Computed properties of Nb4SbAsP2 (Pc)

This crystal was derived from Nb2AsP (Pc; itself made from NbP by substitution) by replacing 50% of the As by Sb in an ordered pattern.

Method
We optimised the atoms and lattice with plane-wave PBEsol in VASP, keeping the symmetry. For comparison we relaxed it with the machine-learned potential PET-MAD-S 1.6.

Computing times, on virtual CPUs of a shared server
Method | k-points | One run
PBEsol (VASP) | 6×3×5 | 3.8 min on 4 CPUs
r2SCAN (VASP) | 6×3×5 | 7.2 min on 6 CPUs
PBEsol0 (VASP) | 3×2×3 | 12 min on 16 CPUs
PET-MAD-S 1.6 | n/a | under 1 s on 1 CPU
One run is the wall time to compute the 16-atom cell from scratch, at fixed geometry with those k-points, plus any analysis of its bands, orbitals and charges, which differs between methods.

The formation energy's elemental references include orthorhombic P.

Properties
Property | PBEsol | PET-MAD-S 1.6
Formation energy (eV/atom) | −0.724 | −0.737
Volume per atom (Å³) | 17.23 | 17.69
Bulk modulus (GPa) | n/a | 157

It has no band gap in PBEsol.

Stability
At 0 K, PET-MAD-S 1.6 finds no imaginary vibration in a supercell of 64 atoms. Its PBEsol energy of mixing from Nb2AsP and Nb2SbP in the Pc structure is +23 meV/atom.

Structure
The crystal is monoclinic (Pc). Its primitive cell in fractional coordinates:
a, b, c = 4.889, 9.738, 6.293 Å; α, β, γ = 90°, 113.11°, 90°
P 0.092 0.184 0.1648
P 0.5876 0.0656 0.6588
P 0.5876 0.9344 0.1588
P 0.092 0.816 0.6648
Sb 0.0801 0.6928 0.1681
Sb 0.0801 0.3072 0.6681
As 0.569 0.5601 0.6652
As 0.569 0.4399 0.1652
Nb 0.4871 0.694 0.9876
Nb 0.9859 0.5708 0.5132
Nb 0.9859 0.4292 0.0132
Nb 0.4871 0.306 0.4876
Nb 0.5255 0.1767 0.014
Nb 0.0033 0.0509 0.4893
Nb 0.0033 0.9491 0.9893
Nb 0.5255 0.8233 0.514